Relaxed structures: Sn2Ge2SSe3

Biaxial strain was applied to Sn2Ge2SSe3 in the (0001) plane. Positive strain is tensile. Indices refer to the conventional cell of the ordered crystal (R-3m). The atoms and the rest of the lattice relaxed, so that the only stress is the imposed one.

Sn2Ge2SSe3 (R-3m), unstable to distortion according to a learned potential, relaxed in LDA (VASP):
{"group": "R-3m", "cell": {"a": 3.987, "c": 39.423}, "sites": [["Ge", "6c", 0, 0, 0.1308], ["S", "3b", 0, 0, 0.5], ["Se", "3a", 0, 0, 0], ["Se", "6c", 0, 0, 0.2419], ["Sn", "6c", 0, 0, 0.379]]}

Sn2Ge2SSe3 (R-3m), unstable to distortion according to a learned potential, relaxed in SCAN (VASP):
{"group": "R-3m", "cell": {"a": 4.06, "c": 40.08}, "sites": [["Ge", "6c", 0, 0, 0.1304], ["S", "3b", 0, 0, 0.5], ["Se", "3a", 0, 0, 0], ["Se", "6c", 0, 0, 0.2425], ["Sn", "6c", 0, 0, 0.3788]]}

Sn2Ge2SSe3 (R-3m), unstable to distortion according to a learned potential, relaxed in PBE (CP2K):
{"group": "R-3m", "cell": {"a": 4.111, "c": 40.507}, "sites": [["Ge", "6c", 0, 0, 0.1304], ["S", "3b", 0, 0, 0.5], ["Se", "3a", 0, 0, 0], ["Se", "6c", 0, 0, 0.2423], ["Sn", "6c", 0, 0, 0.3788]]}

Sn2Ge2SSe3 (R-3m), +0.8% biaxial strain in the (0001) plane, relaxed in PBEsol (Quantum ESPRESSO):
{"group": "R-3m", "cell": {"a": 4.046, "c": 39.39}, "sites": [["Ge", "6c", 0, 0, 0.1309], ["S", "3b", 0, 0, 0.5], ["Se", "3a", 0, 0, 0], ["Se", "6c", 0, 0, 0.2419], ["Sn", "6c", 0, 0, 0.379]]}

Sn2Ge2SSe3 (R-3m), +0.8% biaxial strain in the (0001) plane, relaxed in LDA (VASP):
{"group": "R-3m", "cell": {"a": 4.019, "c": 39.119}, "sites": [["Ge", "6c", 0, 0, 0.1308], ["S", "3b", 0, 0, 0.5], ["Se", "3a", 0, 0, 0], ["Se", "6c", 0, 0, 0.242], ["Sn", "6c", 0, 0, 0.379]]}

Sn2Ge2SSe3 (R-3m), +0.8% biaxial strain in the (0001) plane, relaxed in PBE (CP2K):
{"group": "R-3m", "cell": {"a": 4.144, "c": 40.23}, "sites": [["Ge", "6c", 0, 0, 0.1304], ["S", "3b", 0, 0, 0.5], ["Se", "3a", 0, 0, 0], ["Se", "6c", 0, 0, 0.2423], ["Sn", "6c", 0, 0, 0.3788]]}

Sn2Ge2SSe3 (R-3m), +1.6% biaxial strain in the (0001) plane, relaxed in PBEsol (Quantum ESPRESSO):
{"group": "R-3m", "cell": {"a": 4.078, "c": 39.103}, "sites": [["Ge", "6c", 0, 0, 0.1309], ["S", "3b", 0, 0, 0.5], ["Se", "3a", 0, 0, 0], ["Se", "6c", 0, 0, 0.242], ["Sn", "6c", 0, 0, 0.379]]}

Sn2Ge2SSe3 (R-3m), +1.6% biaxial strain in the (0001) plane, relaxed in LDA (VASP):
{"group": "R-3m", "cell": {"a": 4.051, "c": 38.812}, "sites": [["Ge", "6c", 0, 0, 0.1308], ["S", "3b", 0, 0, 0.5], ["Se", "3a", 0, 0, 0], ["Se", "6c", 0, 0, 0.242], ["Sn", "6c", 0, 0, 0.379]]}

Sn2Ge2SSe3 (R-3m), +1.6% biaxial strain in the (0001) plane, relaxed in PBE (CP2K):
{"group": "R-3m", "cell": {"a": 4.176, "c": 39.952}, "sites": [["Ge", "6c", 0, 0, 0.1305], ["S", "3b", 0, 0, 0.5], ["Se", "3a", 0, 0, 0], ["Se", "6c", 0, 0, 0.2424], ["Sn", "6c", 0, 0, 0.3788]]}

Sn2Ge2SSe3 (R-3m), +2.4% biaxial strain in the (0001) plane, relaxed in PBEsol (Quantum ESPRESSO):
{"group": "R-3m", "cell": {"a": 4.11, "c": 38.776}, "sites": [["Ge", "6c", 0, 0, 0.1309], ["S", "3b", 0, 0, 0.5], ["Se", "3a", 0, 0, 0], ["Se", "6c", 0, 0, 0.2421], ["Sn", "6c", 0, 0, 0.379]]}

Sn2Ge2SSe3 (R-3m), +2.4% biaxial strain in the (0001) plane, relaxed in LDA (VASP):
{"group": "R-3m", "cell": {"a": 4.082, "c": 38.502}, "sites": [["Ge", "6c", 0, 0, 0.1309], ["S", "3b", 0, 0, 0.5], ["Se", "3a", 0, 0, 0], ["Se", "6c", 0, 0, 0.2421], ["Sn", "6c", 0, 0, 0.379]]}

Sn2Ge2SSe3 (R-3m), +2.4% biaxial strain in the (0001) plane, relaxed in SCAN (VASP):
{"group": "R-3m", "cell": {"a": 4.158, "c": 39.23}, "sites": [["Ge", "6c", 0, 0, 0.1304], ["S", "3b", 0, 0, 0.5], ["Se", "3a", 0, 0, 0], ["Se", "6c", 0, 0, 0.2427], ["Sn", "6c", 0, 0, 0.3788]]}

Sn2Ge2SSe3 (R-3m), +2.4% biaxial strain in the (0001) plane, relaxed in PBE (CP2K):
{"group": "R-3m", "cell": {"a": 4.209, "c": 39.672}, "sites": [["Ge", "6c", 0, 0, 0.1305], ["S", "3b", 0, 0, 0.5], ["Se", "3a", 0, 0, 0], ["Se", "6c", 0, 0, 0.2425], ["Sn", "6c", 0, 0, 0.3788]]}

Sn2Ge2SSe3 (R-3m), +2.4% biaxial strain in the (0001) plane, other dimensions held, relaxed in PBEsol (Quantum ESPRESSO):
{"group": "R-3m", "cell": {"a": 4.11, "c": 39.696}, "sites": [["Ge", "6c", 0, 0, 0.1307], ["S", "3b", 0, 0, 0.5], ["Se", "3a", 0, 0, 0], ["Se", "6c", 0, 0, 0.2422], ["Sn", "6c", 0, 0, 0.3789]]}

Sn2Ge2SSe3 (R-3m), +2.4% biaxial strain in the (0001) plane, other dimensions held, relaxed in LDA (VASP):
{"group": "R-3m", "cell": {"a": 4.082, "c": 39.427}, "sites": [["Ge", "6c", 0, 0, 0.1307], ["S", "3b", 0, 0, 0.5], ["Se", "3a", 0, 0, 0], ["Se", "6c", 0, 0, 0.2422], ["Sn", "6c", 0, 0, 0.3789]]}

Sn2Ge2SSe3 (R-3m), +2.4% biaxial strain in the (0001) plane, other dimensions held, relaxed in PBE (CP2K):
{"group": "R-3m", "cell": {"a": 4.209, "c": 40.509}, "sites": [["Ge", "6c", 0, 0, 0.1303], ["S", "3b", 0, 0, 0.5], ["Se", "3a", 0, 0, 0], ["Se", "6c", 0, 0, 0.2425], ["Sn", "6c", 0, 0, 0.3787]]}
